Relaxed structures: SnP

Films of SnP with (100) faces were cut to different thicknesses. Each has the bulk's composition, and bare surfaces. The in-plane lattice was held at the bulk's, and all atoms relaxed.

The (100) surface of SnP (I4mm), 5.7 Å film, relaxed in PBEsol (GPAW):
6
Lattice="3.8187 0 0 0 5.9152 0 0 0 16.8194" pbc="T T F"
Sn 1.909 2.942 6.553
P 1.909 5.536 6.647
P 0 2.512 8.41
Sn 0 5.871 8.41
P 1.909 5.536 10.172
Sn 1.909 2.942 10.266

The (100) surface of SnP (I4mm), 7.6 Å film, relaxed in PBEsol (GPAW):
8
Lattice="3.8187 0 0 0 5.9152 0 0 0 18.7292" pbc="T T F"
Sn 1.909 2.885 6.585
P 1.909 5.529 6.618
Sn 0 5.911 8.275
P 0 2.57 8.429
P 1.909 5.528 10.3
Sn 1.909 2.953 10.454
P 0 2.571 12.111
Sn 0 5.842 12.144

The (100) surface of SnP (I4mm), 9.5 Å film, relaxed in PBEsol (GPAW):
10
Lattice="3.8187 0 0 0 5.9152 0 0 0 20.6389" pbc="T T F"
Sn 1.909 2.92 6.556
P 1.909 5.575 6.591
Sn 0 5.854 8.304
P 0 2.534 8.382
Sn 1.909 2.94 10.319
P 1.909 5.527 10.319
P 0 2.534 12.257
Sn 0 5.854 12.335
P 1.909 5.575 14.048
Sn 1.909 2.92 14.083

The (100) surface of SnP (I4mm), 11.5 Å film, relaxed in PBEsol (GPAW):
12
Lattice="3.8187 0 0 0 5.9152 0 0 0 22.5486" pbc="T T F"
Sn 1.909 2.913 6.575
P 1.909 5.56 6.613
Sn 0 5.873 8.289
P 0 2.55 8.436
P 1.909 5.519 10.313
Sn 1.909 2.925 10.359
P 0 2.561 12.236
Sn 0 5.882 12.189
P 1.909 5.508 14.112
Sn 1.909 2.916 14.26
P 0 2.603 15.936
Sn 0 5.871 15.974
